Relaxed structures from a DFT study of interstitial B in GeSi (F-43m)

They can include metastable forms and reference structures, such as a clean host or a free molecule. Learned potentials proposed many of the starting structures, and made any amorphous part.

A periodic cell (BGe27Si27, charge -1), relaxed in DD-RSH-CAM:
55
Lattice="-8.3202 0 8.3202 0 8.3202 8.3202 -8.3202 8.3202 0" pbc="T T T"
Ge -0.978 0.278 1.058
Ge -8.29 5.502 2.812
Si -4.133 4.17 4.13
Si -6.914 6.991 4.097
Si -9.701 9.672 4.082
Ge -8.261 2.801 5.508
Ge -5.518 5.594 5.486
Ge -8.32 8.318 5.52
Ge -11.046 11.079 5.495
Ge -13.927 8.31 5.621
Si -6.872 4.201 6.892
Si -9.692 6.93 6.923
Si -4.131 6.978 6.895
Si -12.437 9.72 6.885
Si -6.917 9.71 6.904
Si -9.68 12.482 6.898
B -7.903 0.285 7.954
Ge -2.852 5.462 8.236
Ge -5.454 2.819 8.265
Ge -8.289 5.537 8.297
Ge -11.08 8.319 8.303
Ge -5.533 8.32 8.309
Ge -8.301 11.094 8.299
Si -15.221 9.69 9.4
Si -9.666 4.139 9.682
Si -12.462 6.92 9.685
Si -6.917 6.932 9.696
Si -9.682 9.707 9.689
Si -4.126 9.678 9.713
Si -12.48 12.476 9.703
Si -6.92 12.498 9.682
Si -10.13 14.864 10.037
Ge -13.874 8.37 10.98
Ge -16.592 10.992 10.978
Ge -11.054 5.531 11.056
Ge -8.298 8.317 11.086
Ge -11.068 11.091 11.078
Ge -5.524 11.094 11.058
Ge -13.875 13.843 11.093
Ge -11.295 16.555 11.283
Si -15.281 12.463 12.444
Si -9.681 6.916 12.465
Si -12.457 9.706 12.462
Si -6.891 9.713 12.461
Si -9.689 12.467 12.5
Si -12.624 15.194 12.63
Ge -13.849 11.102 13.842
Ge -10.988 8.348 13.881
Ge -11.088 13.833 13.888
Ge -16.594 13.904 13.894
Si -9.426 9.641 15.261
Si -12.442 12.437 15.286
Si -15.347 15.408 15.355
Ge -10.984 10.987 16.63
Ge -13.884 13.895 16.601

A periodic cell (BGe27Si27, charge -2, net moment 1 μB), relaxed in DD-RSH-CAM:
55
Lattice="-8.3202 0 8.3202 0 8.3202 8.3202 -8.3202 8.3202 0" pbc="T T T"
Ge -1.02 0.328 1.092
Si -4.13 4.158 4.128
Si -6.923 6.978 4.095
Si -9.7 9.664 4.05
Ge -8.275 2.799 5.501
Ge -5.511 5.589 5.487
Ge -8.32 8.325 5.508
Ge -11.035 11.072 5.496
Ge -13.94 8.313 5.632
Si -6.873 4.191 6.884
Si -9.686 6.926 6.912
Si -4.12 6.976 6.902
Si -12.441 9.731 6.888
Si -6.906 9.715 6.894
Si -9.683 12.484 6.903
B -7.917 0.309 7.941
Ge -5.466 2.812 8.279
Ge -8.29 5.529 8.294
Ge -2.834 5.47 8.258
Ge -11.083 8.311 8.292
Ge -5.523 8.324 8.31
Ge -8.301 11.085 8.297
Si -15.243 9.659 9.389
Si -9.675 4.147 9.686
Si -12.47 6.922 9.687
Si -6.912 6.928 9.69
Si -9.688 9.698 9.689
Si -4.091 9.671 9.706
Si -12.477 12.476 9.7
Si -6.918 12.492 9.679
Si -10.079 14.897 10.028
Ge -13.89 8.364 10.981
Ge -16.59 10.99 10.962
Ge -5.518 11.084 11.043
Ge -11.059 5.535 11.058
Ge -8.29 8.314 11.088
Ge -11.071 11.09 11.082
Ge -13.876 13.837 11.098
Ge -8.295 13.803 11.13
Ge -11.301 16.541 11.285
Si -15.295 12.467 12.446
Si -9.683 6.918 12.47
Si -12.457 9.695 12.46
Si -6.889 9.727 12.458
Si -9.69 12.467 12.499
Si -12.633 15.192 12.64
Ge -13.837 11.117 13.835
Ge -10.98 8.353 13.893
Ge -11.096 13.826 13.891
Ge -16.59 13.912 13.908
Si -9.397 9.628 15.27
Si -12.444 12.443 15.308
Si -15.372 15.437 15.38
Ge -10.956 10.977 16.616
Ge -13.9 13.907 16.594

A periodic cell (BGe27Si27, charge -3), relaxed in DD-RSH-CAM:
55
Lattice="-8.3202 0 8.3202 0 8.3202 8.3202 -8.3202 8.3202 0" pbc="T T T"
Ge -1.046 0.376 1.055
Si -9.69 9.644 4.032
Si -4.133 4.148 4.132
Si -6.922 6.968 4.1
Ge -8.285 2.799 5.489
Ge -5.506 5.583 5.503
Ge -8.315 8.32 5.509
Ge -11.022 11.063 5.489
Ge -13.946 8.319 5.631
Si -6.878 4.175 6.886
Si -9.689 6.924 6.915
Si -4.103 6.971 6.919
Si -12.44 9.741 6.887
Si -6.899 9.711 6.897
Si -9.695 12.476 6.916
B -7.892 0.356 7.896
Ge -8.29 5.525 8.294
Ge -2.819 5.472 8.291
Ge -11.093 8.308 8.295
Ge -5.51 8.322 8.316
Ge -13.795 11.117 8.294
Ge -8.297 11.08 8.296
Si -15.265 9.635 9.394
Si -9.687 4.16 9.686
Si -12.483 6.912 9.687
Si -6.911 6.927 9.691
Si -9.69 9.694 9.69
Si -4.043 9.652 9.692
Si -12.479 12.468 9.702
Si -6.921 12.48 9.692
Si -10.006 14.948 9.999
Ge -16.593 10.99 10.949
Ge -13.9 8.357 10.984
Ge -5.498 11.069 11.026
Ge -11.067 5.533 11.064
Ge -8.291 8.311 11.095
Ge -11.081 11.078 11.088
Ge -13.879 13.83 11.104
Ge -8.297 13.791 11.135
Ge -11.283 16.52 11.28
Si -6.885 9.742 12.448
Si -15.317 12.476 12.449
Si -9.687 6.91 12.479
Si -12.467 9.691 12.471
Si -9.698 12.463 12.491
Si -12.634 15.196 12.635
Ge -13.84 11.139 13.843
Ge -10.98 8.352 13.902
Ge -11.1 13.827 13.884
Ge -16.593 13.912 13.933
Si -9.395 9.627 15.268
Si -12.45 12.474 15.324
Si -15.388 15.46 15.388
Ge -10.949 10.988 16.591
Ge -13.936 13.913 16.589

A periodic cell (BGe27Si27, charge +1), relaxed in DD-RSH-CAM:
55
Lattice="-8.3202 0 8.3202 0 8.3202 8.3202 -8.3202 8.3202 0" pbc="T T T"
Ge -2.728 0.129 2.728
Ge -5.495 2.829 2.729
Ge -8.201 5.587 2.736
Si -4.105 4.222 4.105
Si -6.861 7.019 4.125
Si -9.628 9.79 4.127
Ge -2.727 2.829 5.493
Ge -5.497 5.585 5.495
Ge -8.271 8.37 5.506
Ge -5.583 0.067 5.593
Ge -8.244 2.716 5.572
Ge -11.052 5.587 5.553
Si -6.876 4.21 6.882
Si -9.645 6.998 6.906
Si -4.13 7.019 6.861
Si -12.411 9.752 6.876
Si -6.888 9.772 6.885
Si -9.628 12.526 6.854
B -8.182 0.091 8.191
Ge -5.57 2.708 8.245
Ge -13.851 5.649 8.248
Ge -2.735 5.588 8.193
Ge -10.981 2.773 8.257
Ge -8.274 5.565 8.277
Ge -11.061 8.354 8.285
Ge -5.51 8.371 8.27
Ge -8.275 11.144 8.276
Si -15.374 9.589 9.488
Ge -9.451 15.509 9.452
Si -6.904 6.998 9.646
Si -9.646 9.743 9.648
Si -4.131 9.788 9.629
Si -12.498 12.467 9.619
Si -6.858 12.527 9.631
Si -9.669 4.202 9.671
Si -12.444 6.977 9.673
Si -10.951 14.031 10.932
Ge -8.253 2.775 10.982
Ge -11.042 5.598 11.044
Ge -13.859 8.393 10.988
Ge -5.548 5.587 11.051
Ge -8.281 8.356 11.065
Ge -11.052 11.091 11.052
Si -9.67 6.976 12.445
Si -6.87 9.75 12.418
Si -15.234 12.513 12.447
Si -12.453 9.735 12.453
Si -9.62 12.468 12.504
Si -12.477 15.333 12.481
Ge -13.82 11.145 13.819
Ge -8.245 5.65 13.852
Ge -10.987 8.391 13.861
Si -12.448 12.511 15.235
Si -9.489 9.586 15.379
Si -15.355 15.467 15.359
